Relaxed structures: Cs2AgBiCl6

Biaxial strain was applied to Cs2AgBiCl6 in the (111) plane. Positive strain is tensile. The atoms and the rest of the lattice relaxed, so that the only stress is the imposed one.

Cs2AgBiCl6 (Fm-3m), relaxed in LDA (CP2K):
{"group": "Fm-3m", "cell": {"a": 10.527}, "sites": [["Ag", "4b", 0, 0, 0.5], ["Bi", "4a", 0, 0, 0], ["Cl", "24e", 0, 0, 0.2547], ["Cs", "8c", 0.25, 0.25, 0.25]]}

Cs2AgBiCl6 (Fm-3m), -1.2% biaxial strain in the (111) plane, relaxed in r2SCAN (VASP):
{"group": "R-3m", "cell": {"a": 7.549, "c": 18.973}, "sites": [["Ag", "3b", 0, 0, 0.5], ["Bi", "3a", 0, 0, 0], ["Cl", "18h", 0.0022, 0.5011, 0.2501], ["Cs", "6c", 0, 0, 0.249]]}

Cs2AgBiCl6 (Fm-3m), -1.2% biaxial strain in the (111) plane, relaxed in PBE (VASP):
{"group": "R-3m", "cell": {"a": 7.645, "c": 19.207}, "sites": [["Ag", "3b", 0, 0, 0.5], ["Bi", "3a", 0, 0, 0], ["Cl", "18h", 0.001, 0.5005, 0.2505], ["Cs", "6c", 0, 0, 0.249]]}

Cs2AgBiCl6 (Fm-3m), -1.2% biaxial strain in the (111) plane, relaxed in LDA (CP2K):
{"group": "R-3m", "cell": {"a": 7.354, "c": 18.518}, "sites": [["Ag", "3b", 0, 0, 0.5], ["Bi", "3a", 0, 0, 0], ["Cl", "18h", 0.0073, 0.5036, 0.2488], ["Cs", "6c", 0, 0, 0.2489]]}

Cs2AgBiCl6 (Fm-3m), -2.4% biaxial strain in the (111) plane, relaxed in r2SCAN (VASP):
{"group": "R-3m", "cell": {"a": 7.457, "c": 19.238}, "sites": [["Ag", "3b", 0, 0, 0.5], ["Bi", "3a", 0, 0, 0], ["Cl", "18h", 0.0035, 0.5017, 0.2505], ["Cs", "6c", 0, 0, 0.2478]]}

Cs2AgBiCl6 (Fm-3m), -2.4% biaxial strain in the (111) plane, relaxed in PBE (VASP):
{"group": "R-3m", "cell": {"a": 7.552, "c": 19.472}, "sites": [["Ag", "3b", 0, 0, 0.5], ["Bi", "3a", 0, 0, 0], ["Cl", "18h", 0.0025, 0.5012, 0.2508], ["Cs", "6c", 0, 0, 0.2479]]}

Cs2AgBiCl6 (Fm-3m), -2.4% biaxial strain in the (111) plane, relaxed in LDA (CP2K):
{"group": "R-3m", "cell": {"a": 7.265, "c": 18.814}, "sites": [["Ag", "3b", 0, 0, 0.5], ["Bi", "3a", 0, 0, 0], ["Cl", "18h", 0.0082, 0.5041, 0.2491], ["Cs", "6c", 0, 0, 0.2476]]}

Cs2AgBiCl6 (Fm-3m), -3.6% biaxial strain in the (111) plane, relaxed in r2SCAN (VASP):
{"group": "R-3m", "cell": {"a": 7.365, "c": 19.513}, "sites": [["Ag", "3b", 0, 0, 0.5], ["Bi", "3a", 0, 0, 0], ["Cl", "18h", 0.0046, 0.5023, 0.2507], ["Cs", "6c", 0, 0, 0.2464]]}

Cs2AgBiCl6 (Fm-3m), -3.6% biaxial strain in the (111) plane, relaxed in PBE (VASP):
{"group": "R-3m", "cell": {"a": 7.459, "c": 19.744}, "sites": [["Ag", "3b", 0, 0, 0.5], ["Bi", "3a", 0, 0, 0], ["Cl", "18h", 0.0038, 0.5019, 0.2511], ["Cs", "6c", 0, 0, 0.2466]]}

Cs2AgBiCl6 (Fm-3m), -3.6% biaxial strain in the (111) plane, relaxed in LDA (CP2K):
{"group": "R-3m", "cell": {"a": 7.176, "c": 19.12}, "sites": [["Ag", "3b", 0, 0, 0.5], ["Bi", "3a", 0, 0, 0], ["Cl", "18h", 0.0089, 0.5044, 0.2492], ["Cs", "6c", 0, 0, 0.246]]}

Cs2AgBiCl6 (Fm-3m), -3.6% biaxial strain in the (111) plane, other dimensions held, relaxed in r2SCAN (VASP):
{"group": "R-3m", "cell": {"a": 7.365, "c": 18.715}, "sites": [["Ag", "3b", 0, 0, 0.5], ["Bi", "3a", 0, 0, 0], ["Cl", "18h", 0.0049, 0.5024, 0.2497], ["Cs", "6c", 0, 0, 0.2485]]}

Cs2AgBiCl6 (Fm-3m), -3.6% biaxial strain in the (111) plane, other dimensions held, relaxed in PBE (VASP):
{"group": "R-3m", "cell": {"a": 7.459, "c": 18.954}, "sites": [["Ag", "3b", 0, 0, 0.5], ["Bi", "3a", 0, 0, 0], ["Cl", "18h", 0.0042, 0.5021, 0.25], ["Cs", "6c", 0, 0, 0.2485]]}

Cs2AgBiCl6 (Fm-3m), -3.6% biaxial strain in the (111) plane, other dimensions held, relaxed in LDA (CP2K):
{"group": "R-3m", "cell": {"a": 7.176, "c": 18.233}, "sites": [["Ag", "3b", 0, 0, 0.5], ["Bi", "3a", 0, 0, 0], ["Cl", "18h", 0.009, 0.5045, 0.2484], ["Cs", "6c", 0, 0, 0.2486]]}
